Crystal record: BiMn2AsO6 (R3)

BiMn2AsO6 was derived from BiMn2SbO6 (R3; itself made from BiFeO3 by substitution) by replacing Sb by As.

Method
The geometry is from PBE (VASP, 520 eV cutoff) under symmetry constraints. Values from the machine-learned potential CHGNet 0.3.0 follow a separate relaxation.

Computing times, on virtual CPUs of a shared server
Method | k-points | One run
PBE (VASP) | 5×5×5 | 4.1 min on 2 CPUs
CHGNet 0.3.0 | n/a | under 1 s on 1 CPU
One run is the wall time to compute the 10-atom cell from scratch, at fixed geometry with those k-points, plus any analysis of its bands, orbitals and charges, which differs between methods.

PBE often misses the gap of magnetic compounds like this one. The formation energy's elemental references include antiferromagnetic fcc Mn. Bulk BiMn2AsO6 was computed with parallel spins. At its relaxed geometry under PBE, one antiparallel start ends about 280 meV per magnetic atom higher, and no other order was tried.

Properties
Property | PBE | CHGNet 0.3.0
Formation energy (eV/atom) | −1.392 | n/a
Spin moment per atom (μB) | 0.80 | n/a
Volume per atom (Å³) | 13.12 | 13.40

It has no band gap in PBE.

Stability
At 0 K, CHGNet 0.3.0 finds it unstable, with imaginary vibration at the zone centre (down to 299i cm⁻¹).

Structure
Trigonal, R3 (No. 146, hexagonal axes), with a = 5.586 Å, c = 14.560 Å
O 9b (0.3139, 0.1836, 0.1163), 9b (0.1504, 0.3580, 0.2787)
Mn 3a (0, 0, 0.2048), 3a (0, 0, 0.7251)
As 3a (0, 0, 0.5350)
Bi 3a (0, 0, 0.0040)

Mn has 6 O at 1.91 to 2.23 Å; Bi has 3 O at 2.24 Å; As has 3 O at 1.87 Å.